Relaxed structures: SiS2

A second layer was laid on a sheet of SiS2, in different stackings. The atoms and the in-plane lattice relaxed, and the threefold axis kept the layers from sliding.

A sheet of SiS2, relaxed in HSE06+D3 (VASP):
3
Lattice="3.2601 0 0 -1.63 2.8233 0 0 0 15.6601" pbc="T T F"
S 1.63 0.941 6.526
Si 0 0 7.83
S 0 1.882 9.134

A sheet of SiS2, relaxed in rVV10 (our DFT code):
3
Lattice="3.3231 0 0 -1.6616 2.8779 0 0 0 15.6601" pbc="T T F"
S 1.662 0.959 6.5
Si 0 0 7.83
S 0 1.919 9.16

A sheet of SiS2, relaxed in r2SCAN+D3(BJ) (our DFT code):
3
Lattice="3.2775 0 0 -1.6387 2.8384 0 0 0 15.6601" pbc="T T F"
S 1.639 0.946 6.518
Si 0 0 7.83
S 0 1.892 9.142

A sheet of SiS2, relaxed in PBEsol+D3(BJ) (VASP):
3
Lattice="3.2433 0 0 -1.6216 2.8088 0 0 0 15.6601" pbc="T T F"
S 1.622 0.936 6.506
Si 0 0 7.83
S 0 1.873 9.154

A sheet of SiS2, relaxed in r2SCAN+D4 (VASP):
3
Lattice="3.2762 0 0 -1.6381 2.8373 0 0 0 15.6601" pbc="T T F"
S 1.638 0.946 6.519
Si 0 0 7.83
S 0 1.892 9.141

A sheet of SiS2, two layers, parallel, S over S, relaxed in HSE06+D3 (VASP):
6
Lattice="3.2574 0 0 -1.6287 2.821 0 0 0 21.9844" pbc="T T F"
S 1.629 0.94 6.469
Si 0 0 7.774
S 0 1.881 9.078
S 0 1.881 12.907
Si 1.629 0.94 14.211
S 0 0 15.515

A sheet of SiS2, two layers, parallel, S over S, relaxed in rVV10 (our DFT code):
6
Lattice="3.322 0 0 -1.661 2.877 0 0 0 21.9844" pbc="T T F"
S 1.661 0.959 6.476
Si 0 0 7.807
S 0 1.918 9.139
S 0 1.918 12.846
Si 1.661 0.959 14.177
S 0 0 15.508

A sheet of SiS2, two layers, parallel, S over S, relaxed in r2SCAN+D3(BJ) (our DFT code):
6
Lattice="3.275 0 0 -1.6375 2.8362 0 0 0 21.9844" pbc="T T F"
S 1.637 0.945 6.477
Si 0 0 7.79
S 0 1.891 9.102
S 0 1.891 12.882
Si 1.637 0.945 14.194
S 0 0 15.507

A sheet of SiS2, two layers, parallel, S over S, relaxed in PBEsol+D3(BJ) (VASP):
6
Lattice="3.2391 0 0 -1.6196 2.8052 0 0 0 21.9844" pbc="T T F"
S 1.62 0.935 6.581
Si 0 0 7.905
S 0 1.87 9.228
S 0 1.87 12.756
Si 1.62 0.935 14.079
S 0 0 15.404

A sheet of SiS2, two layers, parallel, S over S, relaxed in r2SCAN+D4 (VASP):
6
Lattice="3.2747 0 0 -1.6374 2.836 0 0 0 21.9844" pbc="T T F"
S 1.637 0.945 6.455
Si 0 0 7.767
S 0 1.891 9.079
S 0 1.891 12.906
Si 1.637 0.945 14.217
S 0 0 15.529

A sheet of SiS2, two layers, parallel, S over a deeper S, relaxed in HSE06+D3 (VASP):
6
Lattice="3.2584 0 0 -1.6292 2.8218 0 0 0 21.2844" pbc="T T F"
S 1.629 0.941 6.331
Si 0 0 7.636
S 0 1.881 8.938
S 1.629 0.941 12.346
Si 0 0 13.649
S 0 1.881 14.953

A sheet of SiS2, two layers, parallel, S over a deeper S, relaxed in rVV10 (our DFT code):
6
Lattice="3.3246 0 0 -1.6623 2.8792 0 0 0 21.2844" pbc="T T F"
S 1.662 0.96 6.384
Si 0 0 7.714
S 0 1.919 9.044
S 1.662 0.96 12.24
Si 0 0 13.57
S 0 1.919 14.901

A sheet of SiS2, two layers, parallel, S over a deeper S, relaxed in r2SCAN+D3(BJ) (our DFT code):
6
Lattice="3.2764 0 0 -1.6382 2.8375 0 0 0 21.2844" pbc="T T F"
S 1.638 0.946 6.395
Si 0 0 7.707
S 0 1.892 9.018
S 1.638 0.946 12.266
Si 0 0 13.577
S 0 1.892 14.889

A sheet of SiS2, two layers, parallel, S over a deeper S, relaxed in PBEsol+D3(BJ) (VASP):
6
Lattice="3.2411 0 0 -1.6206 2.8069 0 0 0 21.2844" pbc="T T F"
S 1.621 0.936 6.532
Si 0 0 7.856
S 0 1.871 9.178
S 1.621 0.936 12.106
Si 0 0 13.428
S 0 1.871 14.752

A sheet of SiS2, two layers, parallel, S over a deeper S, relaxed in r2SCAN+D4 (VASP):
6
Lattice="3.2759 0 0 -1.638 2.837 0 0 0 21.2844" pbc="T T F"
S 1.638 0.946 6.366
Si 0 0 7.678
S 0 1.891 8.989
S 1.638 0.946 12.295
Si 0 0 13.606
S 0 1.891 14.918

A sheet of SiS2, two layers, turned 180°, S over S, relaxed in HSE06+D3 (VASP):
6
Lattice="3.2574 0 0 -1.6287 2.821 0 0 0 21.9844" pbc="T T F"
S 1.629 0.94 6.466
Si 0 0 7.771
S 0 1.881 9.075
S 0 1.881 12.91
Si 0 0 14.214
S 1.629 0.94 15.518

A sheet of SiS2, two layers, turned 180°, S over S, relaxed in rVV10 (our DFT code):
6
Lattice="3.3221 0 0 -1.661 2.877 0 0 0 21.9844" pbc="T T F"
S 1.661 0.959 6.472
Si 0 0 7.803
S 0 1.918 9.134
S 0 1.918 12.85
Si 0 0 14.181
S 1.661 0.959 15.512

A sheet of SiS2, two layers, turned 180°, S over S, relaxed in r2SCAN+D3(BJ) (our DFT code):
6
Lattice="3.275 0 0 -1.6375 2.8362 0 0 0 21.9844" pbc="T T F"
S 1.637 0.945 6.474
Si 0 0 7.787
S 0 1.891 9.099
S 0 1.891 12.885
Si 0 0 14.198
S 1.637 0.945 15.51

A sheet of SiS2, two layers, turned 180°, S over S, relaxed in PBEsol+D3(BJ) (VASP):
6
Lattice="3.2392 0 0 -1.6196 2.8053 0 0 0 21.9844" pbc="T T F"
S 1.62 0.935 6.574
Si 0 0 7.898
S 0 1.87 9.221
S 0 1.87 12.763
Si 0 0 14.086
S 1.62 0.935 15.411

A sheet of SiS2, two layers, turned 180°, S over S, relaxed in r2SCAN+D4 (VASP):
6
Lattice="3.2749 0 0 -1.6374 2.8361 0 0 0 21.9844" pbc="T T F"
S 1.637 0.945 6.44
Si 0 0 7.752
S 0 1.891 9.064
S 0 1.891 12.921
Si 0 0 14.232
S 1.637 0.945 15.544

A sheet of SiS2, two layers, turned 180°, S over a deeper S, relaxed in HSE06+D3 (VASP):
6
Lattice="3.2585 0 0 -1.6292 2.8219 0 0 0 21.2844" pbc="T T F"
S 1.629 0.941 6.32
Si 0 0 7.624
S 0 1.881 8.927
S 1.629 0.941 12.357
Si 0 1.881 13.66
S 0 0 14.964

A sheet of SiS2, two layers, turned 180°, S over a deeper S, relaxed in rVV10 (our DFT code):
6
Lattice="3.3247 0 0 -1.6623 2.8792 0 0 0 21.2844" pbc="T T F"
S 1.662 0.96 6.376
Si 0 0 7.706
S 0 1.919 9.037
S 1.662 0.96 12.248
Si 0 1.919 13.578
S 0 0 14.908

A sheet of SiS2, two layers, turned 180°, S over a deeper S, relaxed in r2SCAN+D3(BJ) (our DFT code):
6
Lattice="3.2764 0 0 -1.6382 2.8374 0 0 0 21.2844" pbc="T T F"
S 1.638 0.946 6.392
Si 0 0 7.704
S 0 1.892 9.016
S 1.638 0.946 12.269
Si 0 1.892 13.58
S 0 0 14.892

A sheet of SiS2, two layers, turned 180°, S over a deeper S, relaxed in PBEsol+D3(BJ) (VASP):
6
Lattice="3.2413 0 0 -1.6206 2.807 0 0 0 21.2844" pbc="T T F"
S 1.621 0.936 6.525
Si 0 0 7.849
S 0 1.871 9.171
S 1.621 0.936 12.114
Si 0 1.871 13.436
S 0 0 14.758

A sheet of SiS2, two layers, turned 180°, S over a deeper S, relaxed in r2SCAN+D4 (VASP):
6
Lattice="3.2761 0 0 -1.638 2.8372 0 0 0 21.2844" pbc="T T F"
S 1.638 0.946 6.361
Si 0 0 7.673
S 0 1.891 8.983
S 1.638 0.946 12.301
Si 0 1.891 13.612
S 0 0 14.923
